Relaxed structures: PtS

Hydrostatic pressure was applied to PtS. The atoms and the lattice relaxed at each pressure.

PtS (P42/mmc), at 3 GPa, relaxed in PBEsol (Quantum ESPRESSO):
{"group": "P4_2/mmc", "cell": {"a": 3.436, "c": 6.068}, "sites": [["Pt", "2c", 0, 0.5, 0], ["S", "2e", 0, 0, 0.25]]}

PtS (P42/mmc), at 3 GPa, relaxed in rSCAN (GPAW):
{"group": "P4_2/mmc", "cell": {"a": 3.46, "c": 6.113}, "sites": [["Pt", "2c", 0, 0.5, 0], ["S", "2e", 0, 0, 0.25]]}

PtS (P42/mmc), at 6 GPa, relaxed in PBEsol (Quantum ESPRESSO):
{"group": "P4_2/mmc", "cell": {"a": 3.402, "c": 6.073}, "sites": [["Pt", "2c", 0, 0.5, 0], ["S", "2e", 0, 0, 0.25]]}

PtS (P42/mmc), at 12 GPa, relaxed in PBEsol (Quantum ESPRESSO):
{"group": "P4_2/mmc", "cell": {"a": 3.337, "c": 6.092}, "sites": [["Pt", "2c", 0, 0.5, 0], ["S", "2e", 0, 0, 0.25]]}
